Relaxed structures: Cd3HgSe2Te2

In Cd3HgSe2Te2, one Se atom in 8 was replaced by P or Bi. All runs used one cell of 32 atoms, in which the atoms and the lattice relaxed.

Cd3HgSe2Te2 (Cmm2), relaxed in MS1 (VASP):
{"group": "Cmm2", "cell": {"a": 8.993, "b": 8.993, "c": 6.335}, "sites": [["Cd", "2b", 0, 0.5, 0.9702], ["Cd", "4c", 0.25, 0.25, 0.5157], ["Hg", "2a", 0, 0, 0.0044], ["Se", "4e", 0, 0.2464, 0.7485], ["Te", "4d", 0.2448, 0.5, 0.2485]]}

Cd3HgSe2Te2 (Cmm2), relaxed in HSE06 (our DFT code):
{"group": "Cmm2", "cell": {"a": 8.999, "b": 9.003, "c": 6.348}, "sites": [["Cd", "2b", 0, 0.5, 0.9736], ["Cd", "4c", 0.25, 0.25, 0.5175], ["Hg", "2a", 0, 0, 0.9955], ["Se", "4d", 0.2484, 0, 0.7483], ["Te", "4e", 0, 0.254, 0.2496]]}

P substituting for Se in Cd3HgSe2Te2 (Cmm2), 1 in 8, relaxed in r2SCAN (our DFT code):
32
Lattice="-8.9098 0.0081 -6.3584 8.9098 0.0081 -6.3584 0 -8.9537 -6.3471" pbc="T T T"
Te -6.611 -8.932 -14.313
Te -2.299 -8.932 -14.313
Te 2.252 -8.909 -14.291
Te 2.159 -4.445 -14.312
Hg -8.876 -8.936 -12.674
Hg -0.034 -8.936 -12.674
Hg 4.455 -4.496 -12.714
Cd -4.455 -8.85 -12.451
Hg -4.455 -4.878 -12.533
Cd -0.042 -4.455 -12.542
Se -8.89 -6.704 -11.103
Se -0.02 -6.704 -11.103
Se 4.455 -6.695 -11.111
Se 0 -2.2 -11.105
P -4.455 -6.787 -11.017
Cd -6.596 -6.686 -9.687
Cd -2.314 -6.686 -9.687
Cd -2.278 -2.216 -9.682
Cd 2.253 -2.193 -9.655
Cd 2.212 -6.67 -9.631
Cd 6.697 -6.67 -9.631
Te -2.159 -4.453 -7.954
Te -2.252 -8.917 -7.932
Te 2.251 -4.429 -7.937
Te 6.659 -4.429 -7.937
Cd 0.042 -4.463 -6.183
Cd 4.455 -0.019 -6.174
Se 4.455 -2.31 -4.836
Se -4.455 -2.248 -4.799
Se 0 -2.208 -4.747
Cd -2.253 -2.201 -3.296
Cd 2.278 -2.225 -3.324

P substituting for Se in Cd3HgSe2Te2 (Cmm2), 1 in 8, relaxed in PBEsol (our DFT code):
32
Lattice="-8.8221 0.0068 -6.3015 8.8221 0.0068 -6.3015 0 -8.8619 -6.2918" pbc="T T T"
Hg 0.034 -8.835 -18.853
Se 0.021 -6.632 -17.304
Te -6.545 -8.848 -14.187
Te -2.277 -8.848 -14.187
Te 2.226 -8.821 -14.168
Te 2.141 -4.409 -14.186
Hg -0.034 -8.842 -12.552
Hg 4.411 -4.443 -12.589
Hg -4.411 -4.772 -12.404
Cd -0.04 -4.415 -12.438
Cd -4.411 -8.753 -12.35
Se -0.021 -6.639 -11.003
Se 4.411 -6.629 -11.016
Se 0.001 -2.181 -11.011
P -4.411 -6.706 -10.932
Cd -6.525 -6.622 -9.602
Cd -2.297 -6.622 -9.602
Cd -2.249 -2.201 -9.59
Cd 2.229 -2.177 -9.566
Cd 2.194 -6.608 -9.542
Cd 6.629 -6.608 -9.542
Te -2.226 -8.828 -7.867
Te -2.141 -4.416 -7.885
Te 2.231 -4.389 -7.866
Te 6.591 -4.389 -7.866
Cd 0.04 -4.422 -6.137
Cd 4.411 -0.016 -6.135
Se 4.411 -2.286 -4.793
Se -4.411 -2.221 -4.758
Se -0.001 -2.188 -4.709
Cd -2.229 -2.184 -3.264
Cd 2.249 -2.208 -3.289

P substituting for Se in Cd3HgSe2Te2 (Cmm2), 1 in 8, relaxed in MS1 (VASP):
32
Lattice="-8.9081 0.0029 -6.3543 8.9081 0.0029 -6.3543 0 -8.9552 -6.3501" pbc="T T T"
Se 0.016 -6.719 -17.461
Te -6.615 -8.945 -14.297
Te -2.293 -8.945 -14.297
Te 2.248 -8.92 -14.283
Te 6.66 -8.92 -14.283
Te 2.167 -4.458 -14.297
Hg -8.879 -8.934 -12.704
Hg -0.029 -8.934 -12.704
Hg -4.454 -4.888 -12.578
Cd -4.454 -8.854 -12.451
Cd -0.039 -4.46 -12.543
Se -0.016 -6.722 -11.106
Se 4.454 -6.685 -11.12
Se -0.003 -2.195 -11.107
P -4.454 -6.776 -11.022
Cd -6.597 -6.692 -9.673
Cd -2.311 -6.692 -9.673
Cd -2.279 -2.223 -9.662
Cd 2.218 -6.684 -9.618
Cd 6.69 -6.684 -9.618
Cd 2.244 -2.205 -9.634
Te -2.167 -4.461 -7.943
Te 2.251 -4.443 -7.928
Te 6.657 -4.443 -7.928
Hg -4.454 -4.487 -6.381
Cd 0.039 -4.463 -6.188
Cd 4.454 -0.021 -6.173
Se -4.454 -2.26 -4.792
Se 4.454 -2.315 -4.831
Se 0.003 -2.198 -4.753
Cd -2.244 -2.208 -3.279
Cd 2.279 -2.226 -3.307

P substituting for Se in Cd3HgSe2Te2 (Cmm2), 1 in 8, relaxed in HSE06 (our DFT code):
32
Lattice="-8.9351 0.0043 -6.3654 8.9351 0.0043 -6.3654 0 -8.9519 -6.3592" pbc="T T T"
Hg 0.026 -8.926 -19.044
Se 0.017 -6.703 -17.484
Te -6.648 -8.942 -14.325
Te -2.287 -8.942 -14.325
Te 2.25 -8.919 -14.312
Te 2.186 -4.465 -14.326
Hg -0.026 -8.931 -12.678
Hg 4.468 -4.476 -12.706
Cd -0.034 -4.464 -12.578
Cd -4.468 -8.843 -12.495
Hg -4.468 -4.801 -12.53
P -4.468 -6.766 -11.061
Se -0.017 -6.707 -11.118
Se 4.468 -6.697 -11.132
Se 0 -2.21 -11.127
Cd -6.606 -6.697 -9.714
Cd -2.329 -6.697 -9.714
Cd -2.27 -2.23 -9.683
Cd 2.252 -2.208 -9.663
Cd 2.225 -6.684 -9.648
Cd 6.71 -6.684 -9.648
Te -2.186 -4.469 -7.961
Te -2.25 -8.924 -7.947
Te 2.259 -4.445 -7.944
Te 6.676 -4.445 -7.944
Cd 0.034 -4.468 -6.212
Cd 4.468 -0.015 -6.206
Se 4.468 -2.292 -4.821
Se -4.468 -2.238 -4.796
Se 0 -2.214 -4.761
Cd -2.252 -2.213 -3.298
Cd 2.27 -2.234 -3.318

Bi substituting for Se in Cd3HgSe2Te2 (Cmm2), 1 in 8, relaxed in r2SCAN (our DFT code):
32
Lattice="-9.0802 0.0048 -6.3125 9.0802 0.0048 -6.3125 0 -9.0737 -6.3055" pbc="T T T"
Cd 2.016 -6.752 -15.901
Te -2.287 -9.039 -14.203
Te 2.287 -9.035 -14.219
Hg 4.54 -4.665 -12.667
Hg -0.009 -0.074 -12.594
Cd 4.54 -9.003 -12.503
Cd -0.014 -4.506 -12.482
Hg -4.54 -4.561 -12.354
Se 0.143 -6.803 -11.093
Se 8.937 -6.803 -11.093
Se 4.54 -6.794 -11.013
Se 4.54 -2.427 -11.04
Se 0.009 -2.262 -11.007
Bi -4.54 -6.952 -10.919
Cd -2.016 -6.757 -9.589
Cd 2.291 -2.251 -9.574
Cd -2.285 -2.214 -9.603
Cd 2.308 -6.724 -9.533
Cd 6.772 -6.724 -9.533
Te -2.287 -9.04 -7.906
Te 2.287 -9.043 -7.89
Te -6.866 -4.486 -7.912
Te -2.214 -4.486 -7.912
Te 2.277 -4.477 -7.847
Te 6.803 -4.477 -7.847
Hg 0.009 -0.079 -6.282
Cd 0.014 -4.511 -6.169
Cd -4.54 -0.259 -6.211
Se -0.009 -2.267 -4.695
Se 4.54 -2.159 -4.737
Cd -2.291 -2.256 -3.262
Cd 2.285 -2.219 -3.291

Bi substituting for Se in Cd3HgSe2Te2 (Cmm2), 1 in 8, relaxed in PBEsol (our DFT code):
32
Lattice="-9.0075 0.0024 -6.248 9.0075 0.0024 -6.248 0 -8.9962 -6.2444" pbc="T T T"
Cd 1.997 -6.707 -15.744
Te 2.269 -8.966 -14.089
Te -6.734 -8.974 -14.047
Te -2.273 -8.974 -14.047
Te -2.256 -4.454 -14.016
Hg 4.504 -4.604 -12.512
Cd 4.504 -8.929 -12.396
Cd -0.005 -4.471 -12.362
Hg -0.011 -0.05 -12.449
Hg -4.504 -4.459 -12.263
Se 0.148 -6.747 -10.979
Se 8.859 -6.747 -10.979
Se 4.504 -6.745 -10.911
Se 4.504 -2.414 -10.913
Se 0.005 -2.244 -10.906
Bi -4.504 -6.858 -10.832
Cd -1.997 -6.709 -9.496
Cd -2.258 -2.205 -9.499
Cd 2.259 -2.243 -9.478
Cd 2.303 -6.693 -9.434
Cd 6.704 -6.693 -9.434
Te -2.269 -8.969 -7.841
Te -6.801 -4.462 -7.839
Te -2.206 -4.462 -7.839
Te 2.256 -4.457 -7.768
Hg 0.011 -0.052 -6.201
Cd 0.005 -4.473 -6.114
Cd -4.504 -0.256 -6.127
Se -0.005 -2.247 -4.658
Se 4.504 -2.136 -4.682
Cd 2.258 -2.208 -3.251
Cd -2.259 -2.246 -3.23

Bi substituting for Se in Cd3HgSe2Te2 (Cmm2), 1 in 8, relaxed in MS1 (VASP):
32
Lattice="-9.0695 0.0001 -6.3151 9.0695 0.0001 -6.3151 0 -9.0682 -6.3148" pbc="T T T"
Cd 2.049 -6.766 -15.9
Te -6.78 -9.051 -14.201
Te -2.29 -9.051 -14.201
Te 2.282 -9.039 -14.218
Te -2.265 -4.488 -14.177
Te 2.216 -4.501 -14.216
Hg 4.535 -4.646 -12.695
Hg -0.004 -0.083 -12.636
Cd 4.535 -9.01 -12.508
Hg -4.535 -4.55 -12.473
Cd -0.014 -4.51 -12.482
Se 0.122 -6.819 -11.095
Se 8.948 -6.819 -11.095
Se 4.535 -2.417 -11.054
Se 4.535 -6.779 -11.031
Se 0.003 -2.251 -11.017
Bi -4.535 -6.885 -10.949
Cd -2.049 -6.766 -9.585
Cd 2.29 -2.251 -9.568
Cd -2.289 -2.232 -9.585
Cd 2.3 -6.748 -9.536
Cd 6.77 -6.748 -9.536
Te -2.282 -9.039 -7.903
Te -2.216 -4.501 -7.901
Te 2.265 -4.488 -7.862
Hg 0.004 -0.083 -6.321
Cd 0.014 -4.51 -6.167
Cd -4.535 -0.198 -6.179
Se -0.003 -2.251 -4.702
Se 4.535 -2.193 -4.749
Cd -2.29 -2.251 -3.253
Cd 2.289 -2.232 -3.27

Bi substituting for Se in Cd3HgSe2Te2 (Cmm2), 1 in 8, relaxed in HSE06 (our DFT code):
32
Lattice="-9.0963 0.0022 -6.3152 9.0963 0.0022 -6.3152 0 -9.0874 -6.312" pbc="T T T"
Cd 2.022 -6.783 -15.924
Te -6.81 -9.073 -14.195
Te -2.287 -9.073 -14.195
Te 2.286 -9.062 -14.237
Te -2.277 -4.505 -14.164
Hg 4.548 -4.64 -12.647
Hg -0.018 -0.045 -12.589
Cd 4.548 -9.014 -12.532
Cd 0.002 -4.518 -12.499
Hg -4.548 -4.477 -12.386
Se 0.155 -6.815 -11.091
Se 8.941 -6.815 -11.091
Bi -4.548 -6.911 -10.974
Se 4.548 -6.805 -11.033
Se 4.548 -2.436 -11.025
Se 0.006 -2.263 -11.031
Cd -2.022 -6.785 -9.609
Cd 2.274 -2.276 -9.574
Cd -2.273 -2.232 -9.597
Cd 2.33 -6.766 -9.532
Cd 6.766 -6.766 -9.532
Te -2.286 -9.064 -7.922
Te -6.862 -4.515 -7.921
Te -2.235 -4.515 -7.921
Te 2.277 -4.507 -7.849
Hg 0.018 -0.047 -6.274
Cd -0.002 -4.52 -6.184
Cd -4.548 -0.268 -6.198
Se -0.006 -2.265 -4.716
Se 4.548 -2.14 -4.722
Cd -2.274 -2.278 -3.259
Cd 2.273 -2.235 -3.282
